Crystal record: Ti2Pt2Cu2Al9 (P3m1)

This crystal was built from Ti2Ni2Cu2Al9 (P3m1; itself made from Al3Ni2 by substitution) by replacing Ni by Pt.

Method
Structure relaxed by PBEsol in a DFT program. Relaxed separately: the machine-learned potential PET-OMat-S and r2SCAN.

Computing times, on virtual CPUs of a shared Intel Xeon (Granite Rapids) server
Method | k-points | One run
PBEsol | 9×9×2 | 1.9 min on 1 CPU
r2SCAN | 9×9×2 | 92 s on 1 CPU
PET-OMat-S | n/a | under 1 s on 1 CPU
One run is the wall time to compute the 15-atom cell from scratch, at fixed geometry with those k-points, plus any analysis of its bands, orbitals and charges, which differs between methods.

The density of states is a broadened average over interpolated bands, and can be 20% or more from the value at the Fermi level itself.

Properties
Formation energy (eV/atom): PBEsol gives −0.405, PET-OMat-S gives −0.412, r2SCAN gives −0.446
Volume per atom (Å³): PBEsol gives 16.24, PET-OMat-S gives 16.64, r2SCAN gives 16.39
Bulk modulus (GPa): PET-OMat-S gives 108
Density of states within 0.4 eV of E_F (states/eV per atom): PBEsol gives 0.48, r2SCAN gives 0.45

It has no band gap in PBEsol. The force field EAM has no result, as it relaxes the crystal to another structure.

Stability
At 0 K, PET-OMat-S finds a vibration that is very soft or unstable.

Structure
The crystal is trigonal (P3m1). Its primitive cell in fractional coordinates:
a, b, c = 4.198, 4.198, 15.961 Å; α, β, γ = 90°, 90°, 120°
Al 0 0 0.0197
Al 0.3333 0.6667 0.2022
Al 0.6667 0.3333 0.1202
Al 0 0 0.3622
Al 0.3333 0.6667 0.5488
Al 0.6667 0.3333 0.4572
Al 0 0 0.6565
Al 0.3333 0.6667 0.863
Al 0.6667 0.3333 0.7801
Ti 0.6667 0.3333 0.2871
Ti 0.6667 0.3333 0.9461
Pt 0.3333 0.6667 0.0386
Pt 0.6667 0.3333 0.6171
Cu 0.3333 0.6667 0.3937
Cu 0.3333 0.6667 0.7077